Relaxed structures: CuSe

Biaxial strain was applied to CuSe in the (0001) plane. Positive strain is tensile. The atoms and the rest of the lattice relaxed, so that the only stress is the imposed one.

CuSe (P63/mmc), -1.6% biaxial strain in the (0001) plane, relaxed in PBEsol (VASP):
{"group": "P6_3/mmc", "cell": {"a": 3.897, "c": 17.306}, "sites": [["Cu", "2d", "1/3", "2/3", 0.75], ["Cu", "4f", "1/3", "2/3", 0.1096], ["Se", "2c", "1/3", "2/3", 0.25], ["Se", "4e", 0, 0, 0.0695]]}

CuSe (P63/mmc), -0.8% biaxial strain in the (0001) plane, relaxed in PBEsol (VASP):
{"group": "P6_3/mmc", "cell": {"a": 3.929, "c": 17.24}, "sites": [["Cu", "2d", "1/3", "2/3", 0.75], ["Cu", "4f", "1/3", "2/3", 0.1089], ["Se", "2c", "1/3", "2/3", 0.25], ["Se", "4e", 0, 0, 0.0698]]}

CuSe (P63/mmc), +0.8% biaxial strain in the (0001) plane, relaxed in PBEsol (VASP):
{"group": "P6_3/mmc", "cell": {"a": 3.992, "c": 17.119}, "sites": [["Cu", "2d", "1/3", "2/3", 0.75], ["Cu", "4f", "1/3", "2/3", 0.1077], ["Se", "2c", "1/3", "2/3", 0.25], ["Se", "4e", 0, 0, 0.0704]]}

CuSe (P63/mmc), +1.6% biaxial strain in the (0001) plane, relaxed in PBEsol (VASP):
{"group": "P6_3/mmc", "cell": {"a": 4.024, "c": 17.062}, "sites": [["Cu", "2d", "1/3", "2/3", 0.75], ["Cu", "4f", "1/3", "2/3", 0.1072], ["Se", "2c", "1/3", "2/3", 0.25], ["Se", "4e", 0, 0, 0.0707]]}

CuSe (P63/mmc), +1.6% biaxial strain in the (0001) plane, other dimensions held, relaxed in PBEsol (VASP):
{"group": "P6_3/mmc", "cell": {"a": 4.024, "c": 17.178}, "sites": [["Cu", "2d", "1/3", "2/3", 0.75], ["Cu", "4f", "1/3", "2/3", 0.1075], ["Se", "2c", "1/3", "2/3", 0.25], ["Se", "4e", 0, 0, 0.0704]]}
